Relaxed structures: RbAlO2

Films of RbAlO2 were cut with (010) or (100) faces. Each has the bulk's composition, and bare surfaces. Indices refer to the conventional cell of the ordered crystal (Pna21). The in-plane lattice was held at the bulk's, and all atoms relaxed.

The (100) surface of RbAlO2 (Pna21), 8.5 Å film, relaxed in PBE (VASP):
24
Lattice="7.9584 0 0 0 5.7024 0 0 0 20.8087" pbc="T T F"
Rb 5.758 0.036 6.788
Rb 2.965 2.888 7.335
O 5.586 2.889 7.419
O 2.672 0.038 8.209
O 0.048 1.459 8.279
O 0.055 4.308 8.279
Al 6.972 2.886 8.432
Al 0.954 0.034 8.63
Al 3.152 0.036 9.94
O 6.544 2.886 10.307
Rb 6.421 0.034 10.358
O 3.98 1.46 10.408
O 3.978 4.311 10.401
O 1.414 0.035 10.502
Rb 1.538 2.885 10.45
Al 4.806 2.887 10.869
Al 7.005 2.886 12.179
Al 0.987 0.035 12.377
O 7.904 1.456 12.53
O 7.91 4.31 12.53
O 5.287 2.89 12.599
O 2.372 0.037 13.39
Rb 4.993 0.037 13.474
Rb 2.201 2.887 14.021
